Relaxed structures: Fe7Co

One point defect at a time was put into Fe7Co: Fe vacancy (next to 8 Fe); Fe vacancy (next to 2 Co and 6 Fe); Fe-on-Co antisite. The perfect cell has 32 atoms. Its lattice was held, and the atoms relaxed.

Fe7Co (Im-3m), spin-polarized, relaxed in PBE (Quantum ESPRESSO):
{"group": "Im-3m", "cell": {"a": 5.691}, "sites": [["Co", "2a", 0, 0, 0], ["Fe", "6b", 0, 0, 0.5], ["Fe", "8c", 0.25, 0.25, 0.25]]}

A neutral Fe vacancy (next to 8 Fe) in Fe7Co (Im-3m), 32-atom cell, spin-polarized, relaxed in PBE (Quantum ESPRESSO):
{"group": "I4/mmm", "cell": {"a": 8.048, "c": 11.381}, "sites": [["Co", "4c", 0, 0.5, 0], ["Co", "4e", 0, 0, 0.2476], ["Fe", "2a", 0, 0, 0], ["Fe", "4d", 0, 0.5, 0.25], ["Fe", "8f", 0.25, 0.25, 0.25], ["Fe", "8h", 0.2467, 0.2467, 0], ["Fe", "16n", 0, 0.241, 0.3793], ["Fe", "16n", 0, 0.2514, 0.1255]]}

A neutral Fe vacancy (next to 2 Co and 6 Fe) in Fe7Co (Im-3m), 32-atom cell, spin-polarized, relaxed in PBE (Quantum ESPRESSO):
{"group": "R-3m", "cell": {"a": 8.048, "c": 19.713}, "sites": [["Co", "6c", 0, 0, 0.1255], ["Co", "6c", 0, 0, 0.3772], ["Fe", "3a", 0, 0, 0], ["Fe", "6c", 0, 0, 0.25], ["Fe", "9d", 0, 0.5, 0.5], ["Fe", "9e", 0, 0.5, 0], ["Fe", "18h", 0.0009, 0.5004, 0.3755], ["Fe", "18h", 0.0022, 0.5011, 0.7487], ["Fe", "18h", 0.0118, 0.5059, 0.1263]]}

A neutral Fe-on-Co antisite in Fe7Co (Im-3m), 32-atom cell, spin-polarized, relaxed in PBE (Quantum ESPRESSO):
{"group": "Fm-3m", "cell": {"a": 11.381}, "sites": [["Co", "4b", 0, 0, 0.5], ["Co", "8c", 0.25, 0.25, 0.25], ["Fe", "4a", 0, 0, 0], ["Fe", "24d", 0, 0.25, 0.25], ["Fe", "24e", 0, 0, 0.2496], ["Fe", "32f", 0.125, 0.125, 0.375], ["Fe", "32f", 0.1253, 0.1253, 0.1253]]}
